Relaxed structures: NaBaZrBiO6

In NaBaZrBiO6, every Zr atom was replaced by Ti, Sn or Hf. Each began in the structure of NaBaZrBiO6, and the atoms and the lattice relaxed within its symmetry.

NaBaZrBiO6 (F-43m), unstable to distortion according to a learned potential, relaxed in r2SCAN (our DFT code):
{"group": "F-43m", "cell": {"a": 8.324}, "sites": [["Ba", "4c", 0.25, 0.25, 0.25], ["Bi", "4a", 0, 0, 0], ["Na", "4d", 0.25, 0.25, 0.75], ["O", "24f", 0, 0, 0.2503], ["Zr", "4b", 0, 0, 0.5]]}

NaBaZrBiO6 (F-43m), unstable to distortion according to a learned potential, relaxed in AM05 (VASP):
{"group": "F-43m", "cell": {"a": 8.321}, "sites": [["Ba", "4c", 0.25, 0.25, 0.25], ["Bi", "4a", 0, 0, 0], ["Na", "4d", 0.25, 0.25, 0.75], ["O", "24f", 0, 0, 0.2512], ["Zr", "4b", 0, 0, 0.5]]}

NaBaTiBiO6 (F-43m), unstable to distortion according to a learned potential, relaxed in r2SCAN (our DFT code):
{"group": "F-43m", "cell": {"a": 8.095}, "sites": [["Ba", "4c", 0.25, 0.25, 0.25], ["Bi", "4a", 0, 0, 0], ["Na", "4d", 0.25, 0.25, 0.75], ["O", "24f", 0, 0, 0.2577], ["Ti", "4b", 0, 0, 0.5]]}

NaBaTiBiO6 (F-43m), unstable to distortion according to a learned potential, relaxed in PBE (our DFT code):
{"group": "F-43m", "cell": {"a": 8.178}, "sites": [["Ba", "4c", 0.25, 0.25, 0.25], ["Bi", "4a", 0, 0, 0], ["Na", "4d", 0.25, 0.25, 0.75], ["O", "24f", 0, 0, 0.2585], ["Ti", "4b", 0, 0, 0.5]]}

NaBaTiBiO6 (F-43m), unstable to distortion according to a learned potential, relaxed in AM05 (VASP):
{"group": "F-43m", "cell": {"a": 8.097}, "sites": [["Ba", "4c", 0.25, 0.25, 0.25], ["Bi", "4a", 0, 0, 0], ["Na", "4d", 0.25, 0.25, 0.75], ["O", "24f", 0, 0, 0.2584], ["Ti", "4b", 0, 0, 0.5]]}

NaBaSnBiO6 (F-43m), unstable to distortion according to a learned potential, relaxed in r2SCAN (our DFT code):
{"group": "F-43m", "cell": {"a": 8.257}, "sites": [["Ba", "4c", 0.25, 0.25, 0.25], ["Bi", "4a", 0, 0, 0], ["Na", "4d", 0.25, 0.25, 0.75], ["O", "24f", 0, 0, 0.2521], ["Sn", "4b", 0, 0, 0.5]]}

NaBaSnBiO6 (F-43m), unstable to distortion according to a learned potential, relaxed in AM05 (VASP):
{"group": "F-43m", "cell": {"a": 8.294}, "sites": [["Ba", "4c", 0.25, 0.25, 0.25], ["Bi", "4a", 0, 0, 0], ["Na", "4d", 0.25, 0.25, 0.75], ["O", "24f", 0, 0, 0.2525], ["Sn", "4b", 0, 0, 0.5]]}

NaBaHfBiO6 (F-43m), unstable to distortion according to a learned potential, relaxed in AM05 (VASP):
{"group": "F-43m", "cell": {"a": 8.281}, "sites": [["Ba", "4c", 0.25, 0.25, 0.25], ["Bi", "4a", 0, 0, 0], ["Hf", "4b", 0, 0, 0.5], ["Na", "4d", 0.25, 0.25, 0.75], ["O", "24f", 0, 0, 0.2523]]}

NaBaTiBiO6 (F-43m), held on the lattice of NaBaZrBiO6, relaxed in r2SCAN (our DFT code):
{"group": "F-43m", "cell": {"a": 8.324}, "sites": [["Ba", "4c", 0.25, 0.25, 0.25], ["Bi", "4a", 0, 0, 0], ["Na", "4d", 0.25, 0.25, 0.75], ["O", "24f", 0, 0, 0.258], ["Ti", "4b", 0, 0, 0.5]]}

NaBaTiBiO6 (F-43m), held on the lattice of NaBaZrBiO6, relaxed in PBE (our DFT code):
{"group": "F-43m", "cell": {"a": 8.398}, "sites": [["Ba", "4c", 0.25, 0.25, 0.25], ["Bi", "4a", 0, 0, 0], ["Na", "4d", 0.25, 0.25, 0.75], ["O", "24f", 0, 0, 0.2591], ["Ti", "4b", 0, 0, 0.5]]}

NaBaTiBiO6 (F-43m), held on the lattice of NaBaZrBiO6, relaxed in AM05 (VASP):
{"group": "F-43m", "cell": {"a": 8.321}, "sites": [["Ba", "4c", 0.25, 0.25, 0.25], ["Bi", "4a", 0, 0, 0], ["Na", "4d", 0.25, 0.25, 0.75], ["O", "24f", 0, 0, 0.2588], ["Ti", "4b", 0, 0, 0.5]]}
